HgInPSe (R3m)

The starting structure is a calculated one, made by putting other elements into a structure from the Materials Project or the Crystallography Open Database and relaxing it with the learned potential PET-OMat.

How was it computed?
HSE06: hybrid DFT (our DFT code), gave the structure
r2SCAN: meta-GGA DFT (our DFT code), relaxed for itself
r2SCAN+SOC: meta-GGA DFT (our DFT code), at the HSE06 geometry

Computing times, on virtual CPUs of a shared AMD EPYC server
Method | k-points | One run
HSE06 (our DFT code) | 8×8×8 | 41 s on 6 CPUs
HSE06 (VASP) | 4×4×4 | not given
r2SCAN (our DFT code) | 8×8×8 | 54 s on 1 CPU
r2SCAN+SOC (our DFT code) | 8×8×8 | 92 s on 1 CPU
HISS (our DFT code) | 5×5×5 | 35 s on 2 CPUs
One run is the wall time to compute the 4-atom cell from scratch, at fixed geometry with those k-points, plus any analysis of its bands, orbitals and charges, which differs between methods. Semilocal runs correct the energies, forces and stresses of HSE06 (VASP) for a coarse k-mesh, and a single run's time leaves them out.

The formation energy's elemental references include orthorhombic P.

Where are the atoms?
The crystal is trigonal (R3m). Its primitive cell in extended XYZ format, in Å:
4
Lattice="2.1188 3.6699 0 -2.1188 3.6699 0 0 -2.4466 7.0308" pbc="T T T"
P 0 4.893 4.553
Se 0 2.447 1.156
In 0 2.447 3.787
Hg 0 0 0.007

In has 3 P at 2.56 and 1 Se at 2.63 Å; Hg has 1 P at 2.49 and 3 Se at 2.70 Å.

What does the calculation predict?
Band gap (eV): HSE06 gives 0.59, r2SCAN gives 0.23, r2SCAN+SOC gives 0.15
Formation energy (eV/atom): HSE06 gives −0.338, r2SCAN gives −0.333
Volume per atom (Å³): HSE06 gives 27.34, r2SCAN gives 27.38

In HSE06 the gap is direct; the valence edge is mainly Se p and P p; the conduction edge is mainly Hg s, In s and P s. The hybrid HISS in our DFT code disagrees on the band gap, giving 0.94 eV.

What is known of its stability?
At 0 K, PBEsol in our DFT code finds no imaginary vibration at the zone centre.